ScReC2 (P63/mmc)

This crystal was built from ScCrC2 (P63/mmc) by replacing Cr by Re.

How was it computed?
PBEsol: plane-wave DFT (VASP), gave the structure
PET-OMat-S: machine-learned potential, relaxed for itself

Computing times, on virtual CPUs of a shared server
Method | k-points | One run
PBEsol (VASP) | 13×13×4 | not given
MS2 (GPAW) | 13×13×4 | 5.6 min on 4 CPUs
PET-OMat-S | n/a | under 1 s on 1 CPU
One run is the wall time to compute the 8-atom cell from scratch, at fixed geometry with those k-points, plus any analysis of its bands, orbitals and charges, which differs between methods.

The cell's proportions changed by 27% as it relaxed. The density of states is a broadened average over interpolated bands, and can be 20% or more from the value at the Fermi level itself. The formation energy's elemental references include diamond-cubic C.

Where are the atoms?
The crystal is hexagonal (P63/mmc). Its primitive cell in JSON:
{"lattice_angstrom": [[3.0231, 0.0, 0.0], [-1.5116, 2.6181, 0.0], [0.0, 0.0, 10.6917]], "species": ["C", "C", "C", "C", "Sc", "Sc", "Re", "Re"], "fractional": [[0.3333, 0.6667, 0.8663], [0.6667, 0.3333, 0.3663], [0.3333, 0.6667, 0.6337], [0.6667, 0.3333, 0.1337], [0.0, 0.0, 0.5], [0.0, 0.0, 0.0], [0.3333, 0.6667, 0.25], [0.6667, 0.3333, 0.75]]}

What does the calculation predict?
Method | Formation energy (eV/atom) | Volume per atom (Å³) | Bulk modulus (GPa) | Density of states at E_F (states/eV per atom)
PBEsol | −0.407 | 10.58 | n/a | 0.05
PET-OMat-S | −0.393 | 10.85 | 263 | n/a

It has no band gap in PBEsol, and the states at the Fermi level are mainly Re d.

What is known of its stability?
At 0 K, PET-OMat-S finds no imaginary vibration in a supercell of 32 atoms.